Ta3ReS4Te4 (Pm)

Ta3ReS4Te4 was derived from Mo3ReS4Te4 (Pm; itself made from MoS2 by substitution) by replacing Mo by Ta.

Structure relaxed by PBE+D3(BJ) in the program VASP.

Computing times, on virtual CPUs of a shared server
Method | k-points | One run
PBE+D3(BJ) (VASP) | 5×9×2 | 4.3 min on 1 CPU
r2SCAN+rVV10 (VASP) | 5×9×2 | 8.4 min on 2 CPUs
One run is the wall time to compute the 12-atom cell from scratch, at fixed geometry with those k-points, plus any analysis of its bands, orbitals and charges, which differs between methods.

The density of states is a broadened average over interpolated bands, and can be 20% or more from the value at the Fermi level itself. The orbitals' densities at the program's own Fermi level add up to more than the PBE+D3(BJ) density of states. Two such values in three are over 10% too low, and some by half. The formation energy's elemental references include the S8 molecule.

data_Ta3ReS4Te4
_symmetry_space_group_name_H-M 'Pm'
_symmetry_Int_Tables_number 6
_cell_length_a 5.879
_cell_length_b 3.409
_cell_length_c 12.945
_cell_angle_alpha 90
_cell_angle_beta 93.46
_cell_angle_gamma 90
loop_
_atom_site_label
_atom_site_fract_x
_atom_site_fract_y
_atom_site_fract_z
S1 0.8087 0 0.38
S2 0.7793 0 0.1386
S3 0.314 0.5 0.3697
S4 0.2171 0 0.868
Ta1 0.644 0.5 0.258
Ta2 0.3591 0.5 0.755
Ta3 0.1167 0 0.2589
Te1 0.6891 0.5 0.6131
Te2 0.7308 0.5 0.8968
Te3 0.1791 0 0.6007
Te4 0.2781 0.5 0.1076
Re1 0.8839 0 0.7536

Property | PBE+D3(BJ)
Formation energy (eV/atom) | −0.684
Volume per atom (Å³) | 21.58
Density of states within 0.4 eV of E_F (states/eV per atom) | 0.42

It has no band gap in PBE+D3(BJ), and the states at the Fermi level are mainly Ta d.